Relaxed structures: LiTiO2

Films of LiTiO2 with (11-20) faces were cut to different thicknesses. Each has the bulk's composition, and bare surfaces. Indices refer to the conventional cell of the ordered crystal (R-3m). On the cubic axes of the simpler crystal in which Li and Ti aren't told apart, (11-20) is of the type {110}. The in-plane lattice was held at the bulk's, and all atoms relaxed.

The (11-20) surface of LiTiO2 (R-3m), 4.3 Å film, relaxed in PBEsol:
12
Lattice="5.2079 -0.0009 0 -1.5874 4.7216 0 0 0 15.8753" pbc="T T F"
O 0.693 1.2 6.511
O 2.928 3.521 6.511
Li 2.604 0 6.632
Ti -0.794 2.361 6.747
Ti 0 0 7.938
O 3.468 1.073 7.938
Li 1.81 2.36 7.938
O 0.152 3.648 7.938
Ti -0.794 2.361 9.128
Li 2.604 0 9.244
O 0.693 1.2 9.364
O 2.928 3.521 9.364

The (11-20) surface of LiTiO2 (R-3m), 5.8 Å film, relaxed in PBEsol:
16
Lattice="5.2079 -0.0009 0 -1.5874 4.7216 0 0 0 17.313" pbc="T T F"
O 0.715 1.222 6.508
O 2.905 3.498 6.508
Li 2.604 0 6.67
Ti -0.794 2.361 6.765
Li 1.81 2.36 7.785
Ti 0 0 7.901
O 3.51 1.127 7.897
O 0.11 3.594 7.897
O 0.904 1.233 9.416
Ti -0.794 2.361 9.412
O 2.716 3.488 9.416
Li 2.604 0 9.528
Ti 0 0 10.548
Li 1.81 2.36 10.643
O 3.699 1.137 10.805
O -0.078 3.583 10.805

The (11-20) surface of LiTiO2 (R-3m), 7.2 Å film, relaxed in PBEsol:
20
Lattice="5.2079 -0.0009 0 -1.5874 4.7216 0 0 0 18.7507" pbc="T T F"
O 0.705 1.222 6.527
O 2.915 3.498 6.527
Li 2.604 0 6.662
Ti -0.794 2.361 6.817
Ti 0 0 7.909
O 3.479 1.119 7.906
Li 1.81 2.36 7.875
O 0.141 3.601 7.906
Li 2.604 0 9.375
O 0.84 1.129 9.375
Ti -0.794 2.361 9.375
O 2.78 3.591 9.375
Ti 0 0 10.842
O 3.479 1.119 10.845
O 0.141 3.601 10.845
Li 1.81 2.36 10.875
Ti -0.794 2.361 11.934
Li 2.604 0 12.089
O 0.705 1.222 12.223
O 2.915 3.498 12.223

The (11-20) surface of LiTiO2 (R-3m), 8.6 Å film, relaxed in PBEsol:
24
Lattice="5.2079 -0.0009 0 -1.5874 4.7216 0 0 0 20.1884" pbc="T T F"
O 0.704 1.214 6.538
O 2.917 3.507 6.538
Li 2.604 0 6.658
Ti -0.794 2.361 6.782
Li 1.81 2.36 7.85
Ti 0 0 7.917
O 3.495 1.084 7.898
O 0.125 3.637 7.898
Ti -0.794 2.361 9.314
Li 2.604 0 9.432
O 0.825 1.155 9.385
O 2.795 3.565 9.385
O 3.589 1.204 10.803
Li 1.81 2.36 10.757
O 0.032 3.516 10.803
Ti 0 0 10.875
Li 2.604 0 12.339
O 0.919 1.276 12.29
Ti -0.794 2.361 12.271
O 2.702 3.445 12.29
Ti 0 0 13.406
Li 1.81 2.36 13.531
O 3.71 1.146 13.65
O -0.09 3.575 13.65
